Relaxed structures: HfSiO4

In HfSiO4, one Hf atom in 6 was replaced by Sc or Sb. All runs used one cell of 36 atoms, in which the atoms and the lattice relaxed.

Sc substituting for Hf in HfSiO4 (I41/amd), 1 in 6, relaxed in PBE (VASP):
{"group": "I-4m2", "cell": {"a": 6.627, "c": 18.053}, "sites": [["Hf", "2c", 0, 0.5, 0.25], ["Hf", "4e", 0, 0, 0.3332], ["Hf", "4f", 0, 0.5, 0.5823], ["O", "8i", 0, 0.1841, 0.5606], ["O", "8i", 0, 0.1849, 0.2275], ["O", "8i", 0, 0.1897, 0.8907], ["O", "8i", 0, 0.314, 0.6902], ["O", "8i", 0, 0.3156, 0.356], ["O", "8i", 0, 0.3162, 0.0228], ["Sc", "2a", 0, 0, 0], ["Si", "2b", 0, 0, 0.5], ["Si", "2d", 0, 0.5, 0.75], ["Si", "4e", 0, 0, 0.1665], ["Si", "4f", 0, 0.5, 0.0829]]}

Sb substituting for Hf in HfSiO4 (I41/amd), 1 in 6, spin-polarized, relaxed in PBE (VASP):
{"group": "I-4m2", "cell": {"a": 6.642, "c": 18.108}, "sites": [["Hf", "2c", 0, 0.5, 0.25], ["Hf", "4e", 0, 0, 0.3338], ["Hf", "4f", 0, 0.5, 0.5848], ["O", "8i", 0, 0.1838, 0.5609], ["O", "8i", 0, 0.1851, 0.2284], ["O", "8i", 0, 0.1881, 0.8902], ["O", "8i", 0, 0.3148, 0.6899], ["O", "8i", 0, 0.3159, 0.3562], ["O", "8i", 0, 0.3214, 0.0207], ["Sb", "2a", 0, 0, 0], ["Si", "2b", 0, 0, 0.5], ["Si", "2d", 0, 0.5, 0.75], ["Si", "4e", 0, 0, 0.1684], ["Si", "4f", 0, 0.5, 0.0838]]}
